Relaxed structures: SnGe4S2Se3

Films of SnGe4S2Se3 with (11-20) faces were cut to different thicknesses. Each has the bulk's composition, and bare surfaces. Indices refer to the conventional cell of the ordered crystal (R3m). The in-plane lattice was held at the bulk's, and all atoms relaxed.

The (11-20) surface of SnGe4S2Se3 (R3m), 3.9 Å film, relaxed in PBEsol:
20
Lattice="16.5998 0.0003 0 -0.9194 6.7033 0 0 0 14.9534" pbc="T T F"
Sn 2.335 6.095 6.318
Ge 6.444 2.282 6.519
Ge 15.988 3.159 6.543
Se 11.311 2.632 6.59
Ge 9.23 4.944 6.644
Se 14.268 5.155 6.614
Ge 13.097 0.686 6.692
S 8.445 0.04 6.891
Se 4.623 4.068 6.923
S 1.421 1.105 7.088
S 0.961 4.457 7.866
Se 5.083 0.717 8.03
S 7.986 3.391 8.062
Ge 9.69 1.593 8.309
Se 14.727 1.803 8.339
Ge 12.637 4.038 8.262
Ge 5.984 5.634 8.435
Se 10.851 5.984 8.363
Ge 15.528 6.51 8.41
Sn 2.795 2.744 8.635

The (11-20) surface of SnGe4S2Se3 (R3m), 5.9 Å film, relaxed in PBEsol:
30
Lattice="16.5998 0.0003 0 -0.9194 6.7033 0 0 0 16.9068" pbc="T T F"
Se 4.792 3.899 6.505
Sn 2.193 6.057 6.465
Ge 12.973 0.868 6.631
Se 11.381 2.584 6.585
Ge 15.941 3.583 6.633
Se 14.321 5.279 6.582
S 1.533 1.199 6.65
Ge 6.347 2.169 6.731
Ge 9.069 4.874 6.671
S 7.611 6.538 6.713
Ge 0.051 0.015 8.453
Se 4.907 0.513 8.453
Ge 9.797 1.299 8.453
Se 14.68 2.007 8.453
Sn 2.905 2.646 8.453
S 7.888 3.342 8.453
Ge 12.775 4.008 8.453
S 0.859 4.659 8.453
Ge 6.062 5.309 8.453
Se 10.799 6.006 8.453
Ge 6.347 2.169 10.176
Ge 9.069 4.874 10.235
S 7.611 6.538 10.194
Ge 12.973 0.868 10.276
S 1.533 1.199 10.256
Se 11.381 2.584 10.322
Ge 15.941 3.583 10.274
Se 14.321 5.279 10.324
Se 4.792 3.899 10.402
Sn 2.193 6.057 10.442

The (11-20) surface of SnGe4S2Se3 (R3m), 7.8 Å film, relaxed in PBEsol:
40
Lattice="16.5998 0.0003 0 -0.9194 6.7033 0 0 0 18.8601" pbc="T T F"
Sn 2.288 6.08 6.356
Se 11.282 2.612 6.511
Se 14.277 5.287 6.517
Ge 13.034 0.764 6.634
Ge 6.472 2.216 6.565
Ge 15.984 3.389 6.581
Se 4.655 3.99 6.596
Ge 9.151 4.844 6.669
S 1.453 1.227 6.755
S 7.519 6.618 6.754
Se 5.111 0.631 8.084
S 0.922 4.561 8.092
Ge 9.713 1.438 8.23
S 7.977 3.319 8.214
Ge 12.663 4.051 8.174
Ge 15.597 6.674 8.242
Se 14.68 1.91 8.301
Ge 6.001 5.424 8.275
Se 10.836 5.992 8.334
Sn 2.871 2.712 8.394
Se 11.296 2.64 10.526
Sn 2.412 6.064 10.467
Ge 6.461 2.073 10.585
Ge 16.057 3.322 10.618
Ge 9.253 4.79 10.63
Se 14.22 5.261 10.559
S 7.518 6.671 10.646
Ge 13.123 0.699 10.686
S 1.382 1.209 10.768
Se 4.651 3.983 10.776
S 7.978 3.266 12.106
S 0.993 4.579 12.106
Ge 9.61 1.492 12.191
Ge 12.574 4.116 12.226
Ge 16.443 0.038 12.279
Se 5.115 0.639 12.264
Se 14.736 1.936 12.343
Ge 6.012 5.568 12.295
Se 10.822 5.964 12.349
Sn 2.747 2.729 12.504
